Relaxed structures: MgTi2O4

Biaxial strain was applied to MgTi2O4 in the (001) plane. Positive strain is tensile. The atoms and the rest of the lattice relaxed, so that the only stress is the imposed one.

MgTi2O4 (Cmcm), -3% biaxial strain in the (001) plane, relaxed in r2SCAN (VASP):
{"group": "Cmcm", "cell": {"a": 2.792, "b": 9.294, "c": 10.135}, "sites": [["Mg", "4c", 0, 0.1186, 0.75], ["O", "4a", 0, 0, 0], ["O", "4c", 0, 0.4598, 0.75], ["O", "8f", 0, 0.28, 0.1185], ["Ti", "8f", 0, 0.3708, 0.5717]]}

MgTi2O4 (Cmcm), -3% biaxial strain in the (001) plane, relaxed in PBEsol (VASP):
{"group": "Cmcm", "cell": {"a": 2.778, "b": 9.232, "c": 10.122}, "sites": [["Mg", "4c", 0, 0.1176, 0.75], ["O", "4a", 0, 0, 0], ["O", "4c", 0, 0.4569, 0.75], ["O", "8f", 0, 0.2806, 0.1188], ["Ti", "8f", 0, 0.37, 0.571]]}

MgTi2O4 (Cmcm), -1.5% biaxial strain in the (001) plane, relaxed in r2SCAN (VASP):
{"group": "Cmcm", "cell": {"a": 2.835, "b": 9.438, "c": 10.023}, "sites": [["Mg", "4c", 0, 0.1189, 0.75], ["O", "4a", 0, 0, 0], ["O", "4c", 0, 0.4628, 0.75], ["O", "8f", 0, 0.2776, 0.118], ["Ti", "8f", 0, 0.3716, 0.5709]]}

MgTi2O4 (Cmcm), -1.5% biaxial strain in the (001) plane, relaxed in PBEsol (VASP):
{"group": "Cmcm", "cell": {"a": 2.821, "b": 9.375, "c": 10.009}, "sites": [["Mg", "4c", 0, 0.118, 0.75], ["O", "4a", 0, 0, 0], ["O", "4c", 0, 0.4602, 0.75], ["O", "8f", 0, 0.2779, 0.1183], ["Ti", "8f", 0, 0.3709, 0.5703]]}

MgTi2O4 (Cmcm), +1.5% biaxial strain in the (001) plane, relaxed in r2SCAN (VASP):
{"group": "Cmcm", "cell": {"a": 2.922, "b": 9.725, "c": 9.818}, "sites": [["Mg", "4c", 0, 0.1191, 0.75], ["O", "4a", 0, 0, 0], ["O", "4c", 0, 0.4678, 0.75], ["O", "8f", 0, 0.2737, 0.1166], ["Ti", "8f", 0, 0.3732, 0.5694]]}

MgTi2O4 (Cmcm), +1.5% biaxial strain in the (001) plane, relaxed in PBEsol (VASP):
{"group": "Cmcm", "cell": {"a": 2.907, "b": 9.661, "c": 9.805}, "sites": [["Mg", "4c", 0, 0.1184, 0.75], ["O", "4a", 0, 0, 0], ["O", "4c", 0, 0.4658, 0.75], ["O", "8f", 0, 0.2735, 0.117], ["Ti", "8f", 0, 0.3726, 0.5691]]}

MgTi2O4 (Cmcm), +3% biaxial strain in the (001) plane, relaxed in r2SCAN (VASP):
{"group": "Cmcm", "cell": {"a": 2.965, "b": 9.869, "c": 9.723}, "sites": [["Mg", "4c", 0, 0.1188, 0.75], ["O", "4a", 0, 0, 0], ["O", "4c", 0, 0.4696, 0.75], ["O", "8f", 0, 0.2723, 0.1158], ["Ti", "8f", 0, 0.374, 0.5686]]}

MgTi2O4 (Cmcm), +3% biaxial strain in the (001) plane, relaxed in PBEsol (VASP):
{"group": "Cmcm", "cell": {"a": 2.95, "b": 9.803, "c": 9.711}, "sites": [["Mg", "4c", 0, 0.1184, 0.75], ["O", "4a", 0, 0, 0], ["O", "4c", 0, 0.468, 0.75], ["O", "8f", 0, 0.2717, 0.1162], ["Ti", "8f", 0, 0.3733, 0.5685]]}

MgTi2O4 (Cmcm), +3% biaxial strain in the (001) plane, other dimensions held, relaxed in r2SCAN (VASP):
{"group": "Cmcm", "cell": {"a": 2.965, "b": 9.869, "c": 9.918}, "sites": [["Mg", "4c", 0, 0.1185, 0.75], ["O", "4a", 0, 0, 0], ["O", "4c", 0, 0.4678, 0.75], ["O", "8f", 0, 0.2725, 0.115], ["Ti", "8f", 0, 0.374, 0.5687]]}

MgTi2O4 (Cmcm), +3% biaxial strain in the (001) plane, other dimensions held, relaxed in PBEsol (VASP):
{"group": "Cmcm", "cell": {"a": 2.95, "b": 9.803, "c": 9.904}, "sites": [["Mg", "4c", 0, 0.1181, 0.75], ["O", "4a", 0, 0, 0], ["O", "4c", 0, 0.466, 0.75], ["O", "8f", 0, 0.272, 0.1153], ["Ti", "8f", 0, 0.3735, 0.5686]]}
